Relaxed structures from a DFT study of interstitial Ti in InSb (F-43m)

They can include metastable forms and reference structures, such as a clean host or a free molecule. Learned potentials proposed many of the starting structures, and made any amorphous part.

A periodic cell (In27Sb27Ti, charge +4), relaxed in r2SCAN+rVV10:
55
Lattice="9.7811 0 -9.7811 0 9.7811 -9.7811 9.7811 9.7811 0" pbc="T T T"
Sb 11.462 11.409 -17.902
Sb 14.669 14.655 -17.935
Sb 17.916 17.852 -17.928
In 9.796 6.528 -16.258
In 13.016 9.743 -16.251
In 16.285 13.056 -16.293
Sb 14.672 11.406 -14.695
Sb 17.927 14.656 -14.681
Sb 11.414 8.126 -14.64
Sb 8.155 11.41 -14.585
Sb 11.432 14.719 -14.623
Sb 14.626 17.912 -14.622
In 16.24 9.741 -13.054
In 9.785 3.285 -13.03
In 13.02 6.492 -13.027
In 6.658 6.564 -13.024
In 9.817 9.755 -13.033
In 13.035 12.925 -13.024
Ti 13.03 16.315 -13.031
Sb 17.893 11.397 -11.493
Sb 11.399 4.883 -11.408
Sb 14.647 8.12 -11.432
Sb 8.174 8.203 -11.351
Sb 11.385 11.401 -11.373
Sb 8.138 14.661 -11.38
Sb 14.622 14.722 -11.434
Sb 11.437 17.914 -11.426
Sb 4.93 11.445 -11.348
In 13.016 3.283 -9.789
In 9.8 6.505 -9.797
In 16.254 6.515 -9.805
In 13.047 9.738 -9.82
In 9.792 13.067 -9.771
In 9.656 0.125 -9.667
In 6.594 3.177 -9.695
In 6.551 9.821 -9.735
In 3.26 6.573 -9.61
Sb 11.358 8.199 -8.177
Sb 14.59 11.402 -8.161
Sb 8.133 4.954 -8.146
Sb 4.939 8.209 -8.101
Sb 8.153 11.479 -8.14
Sb 11.393 14.663 -8.117
In 13.031 6.568 -6.652
In 6.619 0.116 -6.614
In 9.686 3.196 -6.586
In 3.263 3.28 -6.487
In 6.478 6.496 -6.478
In 9.751 9.815 -6.542
Sb 4.869 4.887 -4.865
Sb 8.115 8.193 -4.94
Sb 11.363 11.434 -4.919
In 3.256 0.181 -3.236
In 6.498 3.294 -3.248
In 9.636 6.573 -3.247

A periodic cell (In27Sb27Ti, charge +2, atomic moments summing to 1.5 μB), relaxed in r2SCAN+rVV10:
55
Lattice="9.7811 0 -9.7811 0 9.7811 -9.7811 9.7811 9.7811 0" pbc="T T T"
Sb 11.453 11.434 -17.9
Sb 14.678 14.665 -17.937
Sb 17.917 17.937 -17.919
In 9.775 6.542 -16.289
In 13.028 9.754 -16.279
In 16.292 13.054 -16.291
Sb 11.405 8.141 -14.654
Sb 14.684 11.388 -14.687
Sb 17.938 14.662 -14.68
Sb 14.708 17.959 -14.704
Sb 8.17 11.441 -14.61
Sb 11.423 14.669 -14.646
In 6.595 6.544 -13.058
In 9.789 3.275 -13.033
In 13.031 6.516 -13.03
In 9.779 9.754 -13.031
In 16.28 9.757 -13.025
In 13.037 12.919 -13.031
Ti 13.032 16.334 -13.028
Sb 11.406 4.891 -11.407
Sb 14.653 8.143 -11.406
Sb 8.144 8.164 -11.377
Sb 4.896 11.41 -11.386
Sb 11.38 11.388 -11.383
Sb 17.895 11.437 -11.448
Sb 8.126 14.664 -11.383
Sb 14.646 14.662 -11.418
Sb 11.349 17.958 -11.356
In 13.038 3.277 -9.79
In 9.787 6.514 -9.787
In 16.288 6.543 -9.775
In 6.526 9.799 -9.754
In 13.031 9.757 -9.779
In 9.773 13.049 -9.773
In 9.697 0.14 -9.694
In 6.55 3.25 -9.725
In 3.22 6.553 -9.687
Sb 14.609 11.437 -8.165
Sb 8.144 4.931 -8.139
Sb 4.903 8.166 -8.134
Sb 11.374 8.166 -8.148
Sb 8.141 11.437 -8.138
Sb 11.383 14.663 -8.129
In 6.583 0.146 -6.577
In 13.065 6.557 -6.597
In 9.741 3.249 -6.55
In 3.244 3.278 -6.49
In 6.497 6.515 -6.495
In 9.758 9.798 -6.52
Sb 4.875 4.892 -4.875
Sb 8.133 8.166 -4.902
Sb 11.387 11.41 -4.892
In 3.248 0.062 -3.245
In 6.492 3.277 -3.244
In 9.688 6.545 -3.226

A periodic cell (In27Sb27Ti, atomic moments summing to 2.7 μB), relaxed in r2SCAN+rVV10:
55
Lattice="9.7811 0 -9.7811 0 9.7811 -9.7811 9.7811 9.7811 0" pbc="T T T"
In 13.049 13.038 -19.535
Sb 11.417 11.408 -17.922
Sb 14.682 14.684 -17.891
Sb 17.94 17.949 -17.93
In 13.057 9.796 -16.29
In 9.804 13.046 -16.295
Sb 11.412 8.133 -14.694
Sb 8.143 11.426 -14.675
Sb 14.702 11.437 -14.654
Sb 11.439 14.699 -14.66
Ti 14.661 14.667 -14.675
Sb 17.903 14.668 -14.683
Sb 14.663 17.922 -14.672
In 9.775 9.768 -13.097
In 13.033 6.527 -13.036
In 6.589 6.6 -12.979
In 12.934 12.937 -12.985
In 19.539 13.027 -13.047
In 9.795 16.306 -13.012
Sb 14.649 14.672 -11.46
Sb 11.421 4.867 -11.42
Sb 14.688 8.129 -11.404
Sb 8.2 8.182 -11.365
Sb 11.367 11.338 -11.367
Sb 4.889 11.427 -11.421
Sb 17.93 11.409 -11.407
Sb 8.157 14.675 -11.401
Sb 11.403 17.957 -11.391
In 9.772 0.017 -9.774
In 9.784 6.456 -9.78
In 6.472 9.774 -9.789
In 13.099 9.779 -9.781
In 16.286 13.043 -9.814
In 9.788 13.06 -9.787
In 6.539 16.296 -9.758
In 13.022 16.295 -9.807
Sb 4.875 8.137 -8.154
Sb 11.359 8.206 -8.21
Sb 8.208 11.343 -8.203
Sb 11.421 14.667 -8.15
Sb 8.138 4.872 -8.145
Sb 14.679 11.431 -8.14
In 12.953 6.613 -6.607
In 6.602 12.943 -6.622
In 3.27 3.275 -6.513
In 6.529 6.533 -6.527
In 9.786 9.777 -6.471
In 16.301 9.775 -6.528
In 9.763 16.286 -6.547
Sb 4.897 4.91 -4.886
Sb 8.161 8.137 -4.875
Sb 11.426 11.427 -4.887
In 6.525 3.278 -3.258
In 13.026 9.775 -3.252
In 6.529 9.765 -3.249

A periodic cell (In27Sb27Ti, charge +1, atomic moments summing to 2.1 μB), relaxed in r2SCAN+rVV10:
55
Lattice="9.7811 0 -9.7811 0 9.7811 -9.7811 9.7811 9.7811 0" pbc="T T T"
Sb 11.447 11.455 -17.873
Sb 14.675 14.661 -17.934
Sb 17.919 17.94 -17.919
In 9.769 6.53 -16.285
In 16.292 13.039 -16.295
In 9.81 13.105 -16.26
Sb 14.789 17.99 -14.771
Sb 11.401 8.138 -14.655
Sb 14.703 11.342 -14.703
Sb 17.934 14.652 -14.673
Sb 8.191 11.46 -14.623
Sb 11.509 14.692 -14.561
In 6.561 6.53 -13.063
In 9.788 3.265 -13.029
In 13.033 6.511 -13.028
In 9.756 9.741 -13.03
In 13.022 12.835 -13.04
Ti 13.019 16.611 -13.04
Sb 14.545 14.685 -11.511
Sb 11.403 4.891 -11.398
Sb 8.132 8.136 -11.383
Sb 14.659 8.141 -11.403
Sb 11.356 11.346 -11.358
Sb 4.872 11.395 -11.41
Sb 17.873 11.455 -11.437
Sb 8.132 14.659 -11.392
Sb 11.281 17.986 -11.272
In 6.476 3.329 -9.806
In 9.774 6.507 -9.765
In 16.295 6.531 -9.774
In 13.034 9.744 -9.759
In 6.509 9.789 -9.776
In 9.766 13.04 -9.763
In 9.674 0.174 -9.666
In 3.215 6.537 -9.714
Sb 14.621 11.461 -8.188
Sb 8.143 4.885 -8.143
Sb 4.902 8.139 -8.15
Sb 11.386 8.144 -8.132
Sb 8.136 11.414 -8.142
Sb 11.386 14.658 -8.124
In 6.607 0.177 -6.606
In 13.076 6.55 -6.559
In 3.245 3.268 -6.489
In 6.518 6.505 -6.512
In 3.25 9.734 -6.52
In 9.773 9.793 -6.51
Sb 4.883 4.893 -4.88
Sb 8.153 8.142 -4.899
Sb 11.402 11.402 -4.875
In 13.019 9.781 -3.252
In 6.495 3.264 -3.243
In 9.726 6.543 -3.216
In 6.525 9.74 -3.248
In 3.261 3.264 -0.005

A periodic cell (In27Sb27Ti, charge +3, atomic moments summing to 0.9 μB), relaxed in r2SCAN+rVV10:
55
Lattice="9.7811 0 -9.7811 0 9.7811 -9.7811 9.7811 9.7811 0" pbc="T T T"
Sb 11.448 11.421 -17.9
Sb 14.67 14.659 -17.938
Sb 17.915 17.878 -17.925
In 9.792 6.533 -16.267
In 13.02 9.756 -16.267
In 16.286 13.059 -16.289
Sb 14.678 11.397 -14.69
Sb 17.931 14.66 -14.676
Sb 14.659 17.923 -14.668
Sb 11.412 8.136 -14.646
Sb 8.162 11.423 -14.607
Sb 11.436 14.691 -14.624
In 9.782 3.276 -13.028
In 13.025 6.498 -13.031
In 6.632 6.556 -13.028
In 9.796 9.759 -13.034
In 16.263 9.755 -13.037
In 13.031 12.912 -13.027
Ti 13.036 16.35 -13.022
Sb 17.896 11.414 -11.46
Sb 11.4 4.885 -11.408
Sb 14.648 8.131 -11.426
Sb 8.16 8.188 -11.361
Sb 4.912 11.432 -11.364
Sb 11.378 11.394 -11.374
Sb 8.131 14.66 -11.386
Sb 14.627 14.677 -11.436
Sb 11.389 17.925 -11.402
In 13.02 3.279 -9.785
In 9.788 6.507 -9.792
In 16.266 6.527 -9.798
In 13.043 9.75 -9.801
In 9.782 13.063 -9.769
In 9.674 0.122 -9.672
In 6.572 3.23 -9.708
In 6.54 9.815 -9.744
In 3.256 6.562 -9.645
Sb 11.364 8.182 -8.167
Sb 14.607 11.416 -8.162
Sb 8.143 4.939 -8.138
Sb 4.923 8.192 -8.116
Sb 8.148 11.461 -8.136
Sb 11.394 14.665 -8.124
In 6.608 0.122 -6.602
In 9.724 3.241 -6.556
In 13.034 6.555 -6.635
In 3.259 3.278 -6.49
In 6.49 6.505 -6.49
In 9.758 9.809 -6.533
Sb 4.876 4.888 -4.872
Sb 8.121 8.186 -4.925
Sb 11.376 11.423 -4.904
In 6.498 3.28 -3.251
In 3.257 0.131 -3.239
In 9.646 6.559 -3.248

A periodic cell (In27Sb27Ti, charge +2, atomic moments summing to 1.6 μB), relaxed in r2SCAN+rVV10:
55
Lattice="9.7811 0 -9.7811 0 9.7811 -9.7811 9.7811 9.7811 0" pbc="T T T"
In 13.032 13.04 -19.547
Sb 11.408 11.412 -17.938
Sb 14.704 14.657 -17.896
Sb 17.933 17.958 -17.934
In 13.041 9.816 -16.303
In 9.801 13.041 -16.312
Sb 11.426 8.145 -14.685
Sb 8.144 11.447 -14.67
Sb 14.674 11.516 -14.669
Ti 14.658 14.532 -14.682
Sb 17.903 14.663 -14.696
Sb 14.673 17.955 -14.671
Sb 11.452 14.661 -14.643
In 9.743 9.748 -13.12
In 13.043 6.528 -13.043
In 6.571 6.608 -12.99
In 16.312 9.814 -13.033
In 19.553 13.036 -13.029
In 9.789 16.327 -13.01
In 12.87 12.941 -12.866
Sb 11.426 4.885 -11.427
Sb 14.686 8.143 -11.427
Sb 8.192 8.164 -11.366
Sb 4.892 11.445 -11.421
Sb 17.939 11.414 -11.403
Sb 8.16 14.666 -11.406
Sb 14.642 14.656 -11.444
Sb 11.41 17.96 -11.411
Sb 11.328 11.262 -11.335
In 9.783 0.009 -9.779
In 6.533 3.256 -9.789
In 9.778 6.444 -9.786
In 6.439 9.749 -9.816
In 9.781 13.047 -9.78
In 6.555 16.325 -9.776
In 13.008 16.324 -9.788
In 13.115 9.749 -9.749
Sb 11.364 8.159 -8.203
Sb 8.224 11.264 -8.233
Sb 11.403 14.665 -8.159
Sb 8.138 4.885 -8.135
Sb 4.873 8.141 -8.137
Sb 14.664 11.441 -8.144
In 6.701 12.947 -6.684
In 12.994 6.62 -6.576
In 9.778 16.327 -6.553
In 6.542 0.036 -6.54
In 3.267 3.294 -6.515
In 6.521 6.529 -6.52
In 9.816 9.748 -6.452
Sb 4.891 4.912 -4.891
Sb 8.138 8.145 -4.88
Sb 11.417 11.442 -4.9
In 6.518 3.293 -3.264
In 3.239 0.037 -3.242

A periodic cell (In27Sb27Ti, charge +2, atomic moments summing to 1.6 μB), relaxed in r2SCAN+rVV10:
55
Lattice="9.7811 0 -9.7811 0 9.7811 -9.7811 9.7811 9.7811 0" pbc="T T T"
Sb 11.375 11.41 -17.976
Sb 14.651 14.684 -17.981
Sb 17.894 17.951 -17.971
In 12.966 9.809 -16.276
In 16.26 13.076 -16.301
In 19.522 16.334 -16.344
Sb 11.334 8.158 -14.673
Sb 8.133 11.407 -14.736
Sb 14.65 11.413 -14.707
Sb 11.404 14.664 -14.702
Sb 17.897 14.723 -14.698
Sb 14.653 17.913 -14.721
In 16.252 9.8 -13.06
In 6.569 13.04 -13.079
In 13.034 13.037 -13.082
In 6.492 6.543 -13.02
In 9.73 9.815 -13.028
Sb 11.522 4.751 -11.623
Sb 4.815 11.442 -11.54
Sb 11.395 11.432 -11.454
Sb 14.636 8.15 -11.44
Sb 17.909 11.414 -11.446
Sb 8.122 14.695 -11.44
Sb 14.636 14.669 -11.447
Sb 11.365 17.934 -11.436
Sb 8.127 8.167 -11.321
In 9.961 6.361 -10.054
In 16.278 6.541 -9.815
In 12.997 9.801 -9.828
In 19.527 9.787 -9.813
In 6.311 9.933 -9.766
In 3.261 13.02 -9.781
In 9.772 13.059 -9.843
In 16.281 13.07 -9.83
In 12.997 16.281 -9.841
Ti 8.231 8.068 -8.305
Sb 8.188 4.969 -8.246
Sb 4.82 8.138 -8.151
Sb 11.32 8.116 -8.238
Sb 8.128 11.43 -8.178
Sb 14.666 11.405 -8.211
Sb 11.359 14.694 -8.184
In 9.777 3.286 -6.556
In 13 6.508 -6.563
In 16.264 9.782 -6.555
In 13.026 13.05 -6.642
In 6.437 6.476 -6.481
In 9.804 9.872 -6.471
Sb 4.864 4.816 -4.928
Sb 8.131 8.152 -4.927
Sb 11.466 11.445 -4.911
In 3.291 6.566 -3.367
In 9.691 13.006 -3.363
In 9.783 6.498 -3.298
In 13.006 9.702 -3.31

A periodic cell (In27Sb27Ti, charge +1, atomic moments summing to 2.1 μB), relaxed in r2SCAN+rVV10:
55
Lattice="9.7811 0 -9.7811 0 9.7811 -9.7811 9.7811 9.7811 0" pbc="T T T"
Sb 11.388 11.449 -17.96
Sb 14.642 14.725 -17.953
Sb 17.909 17.967 -17.967
In 9.759 6.575 -16.309
In 13.035 9.843 -16.317
In 16.277 13.111 -16.321
Sb 8.062 11.506 -14.752
Sb 11.4 8.216 -14.671
Sb 14.648 11.482 -14.703
Sb 11.383 14.738 -14.686
Sb 17.907 14.728 -14.693
Sb 14.632 17.968 -14.678
In 6.518 6.576 -13.055
In 16.255 9.839 -13.083
In 9.68 9.934 -13.143
In 13.023 13.099 -13.075
In 19.522 13.096 -13.07
Sb 11.385 4.948 -11.433
Sb 8.162 8.212 -11.415
Ti 11.388 8.233 -11.427
Sb 14.61 8.211 -11.447
Sb 4.86 11.448 -11.421
Sb 17.903 11.446 -11.444
Sb 11.383 11.466 -11.436
Sb 8.126 14.74 -11.432
Sb 14.638 14.737 -11.44
Sb 11.383 17.991 -11.432
In 16.266 13.086 -9.854
In 13.025 3.312 -9.79
In 3.232 6.58 -9.807
In 16.251 6.571 -9.808
In 6.511 9.838 -9.783
In 19.53 9.832 -9.803
In 9.742 13.098 -9.796
In 9.677 6.476 -9.712
In 13.084 9.931 -9.724
Sb 4.861 8.202 -8.179
Sb 11.371 8.208 -8.193
Sb 8.116 11.481 -8.165
Sb 11.378 14.737 -8.183
Sb 8.073 4.877 -8.128
Sb 14.695 11.505 -8.115
In 13.012 6.57 -6.554
In 9.732 9.839 -6.555
In 9.803 3.308 -6.538
In 6.494 6.604 -6.542
In 16.271 9.764 -6.541
In 12.956 13.088 -6.545
Sb 4.905 4.88 -4.964
Sb 8.123 8.206 -4.909
Sb 11.368 11.447 -4.907
In 3.315 6.482 -3.368
In 3.232 0.055 -3.28
In 9.755 6.586 -3.278
In 6.494 3.31 -3.231

A periodic cell (In27Sb27Ti, charge +2, atomic moments summing to 1.6 μB), relaxed in r2SCAN+rVV10:
55
Lattice="9.7811 0 -9.7811 0 9.7811 -9.7811 9.7811 9.7811 0" pbc="T T T"
Sb 11.391 11.459 -17.974
Sb 17.916 17.98 -17.972
Sb 14.65 14.728 -17.947
In 9.743 6.573 -16.314
In 13.042 9.861 -16.324
In 9.826 13.07 -16.298
In 16.275 13.105 -16.32
Sb 8.067 11.484 -14.755
Sb 11.412 8.196 -14.661
Sb 14.648 11.485 -14.698
Sb 11.38 14.747 -14.685
Sb 17.902 14.727 -14.699
Sb 14.628 17.978 -14.678
In 9.753 3.35 -13.062
In 6.506 6.569 -13.074
In 9.684 9.933 -13.134
In 16.273 9.859 -13.089
In 13.035 13.116 -13.082
In 6.519 13.066 -12.994
Sb 14.611 8.196 -11.459
Sb 11.382 5.057 -11.431
Ti 11.379 8.136 -11.432
Sb 8.154 8.199 -11.407
Sb 4.843 11.461 -11.422
Sb 11.379 11.473 -11.435
Sb 17.921 11.46 -11.442
Sb 8.129 14.748 -11.439
Sb 14.636 14.749 -11.432
Sb 11.383 17.996 -11.434
In 16.246 13.068 -9.874
In 9.756 0.054 -9.807
In 13.016 3.352 -9.796
In 3.23 6.594 -9.808
In 16.264 6.567 -9.794
In 6.492 9.862 -9.771
In 9.729 13.116 -9.781
In 13.078 9.932 -9.737
In 9.584 6.479 -9.641
Sb 4.861 8.198 -8.172
Sb 11.355 8.189 -8.209
Sb 8.118 11.483 -8.162
Sb 11.383 14.751 -8.185
Sb 8.04 4.813 -8.094
Sb 14.69 11.491 -8.118
In 12.934 13.072 -6.566
In 6.495 6.601 -6.538
In 13.024 6.568 -6.55
In 16.269 9.755 -6.547
In 9.731 9.855 -6.543
Sb 4.938 4.814 -4.992
Sb 8.124 8.2 -4.91
Sb 11.372 11.457 -4.893
In 3.398 6.482 -3.441
In 3.232 0.054 -3.277
In 9.76 6.593 -3.276

A periodic cell (In64Sb64Ti, charge +2, atomic moments summing to 1.5 μB), relaxed in r2SCAN+rVV10:
129
Lattice="-13.0415 0 13.0415 0 13.0415 13.0415 -13.0415 13.0415 0" pbc="T T T"
In -3.273 3.276 0.007
In -0.069 0.125 0.068
In -6.461 6.485 0.05
In -9.808 9.795 0.1
In -6.513 3.277 3.247
In -3.259 0.014 3.258
In -0.007 3.275 3.272
In -9.779 6.516 3.286
In -3.26 6.508 3.26
In -13.043 9.793 3.274
In -6.523 9.772 3.285
In -9.782 13.036 3.281
Sb -4.895 4.895 4.896
Sb -8.155 8.15 4.903
Sb -11.41 11.409 4.899
Sb -14.668 14.674 4.893
In -6.431 0.137 6.43
In -9.79 3.283 6.532
In -3.246 3.278 6.514
In -13.045 6.537 6.519
In -6.526 6.52 6.525
In -0.049 6.486 6.457
In -16.291 9.791 6.524
In -9.784 9.78 6.529
In -3.285 9.774 6.523
In -13.043 13.041 6.519
In -6.527 13.037 6.527
In -9.786 16.274 6.518
Sb -11.413 8.152 8.149
Sb -8.153 11.407 8.149
Sb -8.158 4.9 8.157
Sb -4.904 8.15 8.155
Sb -14.662 11.409 8.152
Sb -17.906 14.705 8.188
Sb -11.409 14.657 8.151
Sb -14.665 17.94 8.171
In -19.48 9.804 9.746
In -9.77 0.05 9.77
In -13.035 3.283 9.776
In -6.533 3.283 9.789
In -16.277 6.516 9.783
In -9.783 6.536 9.782
In -3.287 6.517 9.778
In -13.034 9.78 9.779
In -6.532 9.782 9.782
In -0.098 9.791 9.805
In -16.285 13.03 9.783
In -9.782 13.027 9.78
In -3.28 13.036 9.781
In -13.045 16.274 9.774
In -6.519 16.274 9.785
In -9.783 19.451 9.78
Sb -11.406 4.899 11.404
Sb -14.66 8.149 11.406
Sb -8.152 8.155 11.412
Sb -17.921 11.416 11.43
Sb -11.413 11.408 11.409
Sb -4.901 11.409 11.408
Sb -21.184 14.672 11.424
Sb -14.675 14.667 11.419
Sb -8.152 14.657 11.408
Sb -17.938 17.933 11.425
Sb -11.432 17.901 11.431
Sb -14.698 21.168 11.433
In -9.777 3.283 13.034
In -13.038 6.518 13.037
In -6.52 6.539 13.043
In -16.278 9.772 13.04
In -9.783 9.783 13.032
In -3.275 9.795 13.041
In -13.036 13.036 13.035
In -6.519 13.041 13.042
In -16.304 16.3 13.042
In -9.776 16.274 13.043
In -13.051 19.548 13.049
In -19.554 13.047 13.051
Sb -14.667 4.894 14.667
Sb -11.408 8.149 14.659
Sb -17.919 8.173 14.685
Sb -21.173 11.423 14.689
Sb -14.668 11.416 14.667
Sb -8.154 11.409 14.661
Sb -24.42 14.702 14.696
Sb -17.925 14.671 14.677
Sb -11.421 14.668 14.674
Sb -4.894 14.673 14.668
Sb -21.178 17.934 14.666
Sb -14.681 17.927 14.678
Sb -8.173 17.937 14.666
Sb -17.93 21.2 14.675
Sb -11.434 21.166 14.697
Sb -14.669 24.451 14.668
In -9.783 6.518 16.276
In -13.04 9.773 16.277
In -6.526 9.792 16.29
In -16.302 13.032 16.301
In -9.784 13.031 16.283
In -19.561 16.3 16.299
In -13.046 16.3 16.302
In -16.303 19.569 16.3
Sb -14.686 8.175 17.918
Sb -17.936 11.417 17.935
Sb -11.43 11.418 17.92
Sb -21.182 14.668 17.929
Sb -14.678 14.67 17.925
Sb -8.189 14.705 17.906
Sb -24.427 17.931 17.93
Sb -17.925 17.927 17.922
Sb -11.427 17.932 17.936
Sb -21.177 21.17 17.914
Sb -14.678 21.198 17.929
Sb -17.928 24.445 17.927
In -9.746 9.808 19.48
In -13.052 13.047 19.554
In -16.302 16.301 19.559
In -19.554 19.549 19.552
Sb -21.135 24.496 21.138
Sb -14.689 11.422 21.174
Sb -17.93 14.668 21.181
Sb -11.424 14.671 21.184
Sb -21.171 17.903 21.17
Sb -14.668 17.932 21.177
Sb -24.459 21.184 21.199
Sb -17.915 21.168 21.175
Ti -22.818 22.846 22.819
Sb -14.697 14.703 24.42
Sb -17.933 17.931 24.428
Sb -21.201 21.186 24.46
Sb -24.497 24.467 24.497

A periodic cell (In64Sb64Ti, charge +1, atomic moments summing to 2.1 μB), relaxed in r2SCAN+rVV10:
129
Lattice="-13.0415 0 13.0415 0 13.0415 13.0415 -13.0415 13.0415 0" pbc="T T T"
In -3.339 6.424 3.347
In -9.779 13.033 3.265
In -13.029 16.3 3.272
Sb -4.939 4.827 4.942
Sb -8.149 8.148 4.883
Sb -11.412 11.403 4.888
Sb -14.67 14.661 4.883
In -6.537 6.536 6.538
In -9.778 9.781 6.517
In -3.278 9.786 6.511
In -13.034 13.034 6.519
In -6.53 13.057 6.533
In -16.273 16.278 6.541
In -9.77 16.299 6.528
Sb -11.415 8.15 8.145
Sb -14.667 11.398 8.149
Sb -17.935 14.666 8.15
Sb -11.413 14.676 8.146
Sb -8.152 4.88 8.15
Sb -4.886 8.15 8.154
Sb -8.15 11.409 8.15
Sb -14.669 17.942 8.154
In -16.303 6.514 9.795
In -9.765 6.537 9.762
In -13.022 9.788 9.787
In -6.521 9.782 9.783
In -3.267 13.034 9.781
In -16.274 13.057 9.763
In -9.768 13.057 9.77
In -19.557 16.3 9.787
In -13.034 16.307 9.782
In -6.526 16.3 9.774
In -16.301 19.563 9.787
In -9.779 19.561 9.786
In -13.046 22.817 9.786
Sb -11.362 4.829 11.359
Sb -14.662 8.156 11.431
Sb -8.151 8.151 11.416
Sb -11.401 11.427 11.399
Sb -4.888 11.404 11.414
Sb -17.987 11.462 11.355
Sb -21.194 14.666 11.409
Sb -14.669 14.68 11.417
Sb -8.145 14.677 11.415
Sb -17.932 17.933 11.412
Sb -11.41 17.938 11.415
Sb -14.672 21.19 11.415
In -12.959 6.43 12.954
In -19.539 6.516 13.042
In -6.518 6.521 13.041
In -9.796 9.786 13.024
In -16.38 9.872 12.956
In -13.03 13.041 13.029
In -6.522 13.033 13.036
In -16.3 16.31 13.043
In -9.777 16.308 13.038
In -3.272 16.302 13.031
In -13.042 19.563 13.043
In -16.302 22.816 13.042
In -9.784 22.817 13.046
In -13.043 26.068 13.043
In -19.58 13.056 13.068
In -22.805 16.278 13.067
Sb -14.668 4.901 14.67
Sb -17.897 8.155 14.681
Ti -14.668 8.175 14.674
Sb -11.441 8.154 14.664
Sb -21.19 11.396 14.677
Sb -14.672 11.405 14.669
Sb -8.153 11.397 14.665
Sb -24.459 14.66 14.674
Sb -17.927 14.681 14.673
Sb -11.416 14.68 14.668
Sb -4.883 14.661 14.669
Sb -21.195 17.943 14.673
Sb -14.671 17.937 14.671
Sb -8.147 17.944 14.67
Sb -17.931 21.189 14.669
Sb -11.412 21.189 14.673
Sb -14.672 24.442 14.671
In -9.8 6.515 16.304
In -19.546 9.785 16.318
In -6.519 9.775 16.296
In -16.314 13.04 16.311
In -9.765 13.055 16.273
In -19.563 16.309 16.305
In -13.044 16.308 16.298
In -6.539 16.278 16.276
In -16.301 19.564 16.299
In -9.784 19.561 16.3
In -13.041 22.817 16.3
In -16.301 26.068 16.299
In -12.964 9.874 16.385
Sb -14.678 8.152 17.911
Sb -17.941 11.427 17.943
Sb -21.194 14.675 17.927
Sb -14.675 14.679 17.925
Sb -8.152 14.666 17.934
Sb -24.447 17.924 17.938
Sb -17.929 17.938 17.928
Sb -11.412 17.932 17.928
Sb -21.192 21.187 17.919
Sb -14.671 21.191 17.928
Sb -17.932 24.444 17.93
Sb -11.357 11.462 17.988
In -13.036 6.511 19.55
In -13.071 13.057 19.579
In -16.306 16.308 19.561
In -9.789 16.3 19.555
In -19.56 19.56 19.558
In -13.042 19.562 19.553
In -22.806 22.79 19.579
In -16.299 22.817 19.556
In -19.557 26.071 19.555
Sb -14.677 11.398 21.193
Sb -17.927 14.677 21.196
Sb -11.41 14.666 21.193
Sb -21.19 17.941 21.193
Sb -14.673 17.943 21.191
Sb -24.463 21.187 21.196
Sb -17.92 21.188 21.191
Sb -21.194 24.451 21.191
In -13.071 16.278 22.803
In -19.58 22.792 22.804
In -22.83 26.071 22.827
Sb -17.935 17.927 24.447
Sb -14.675 14.662 24.461
Sb -21.189 21.189 24.467
Sb -24.454 24.444 24.454
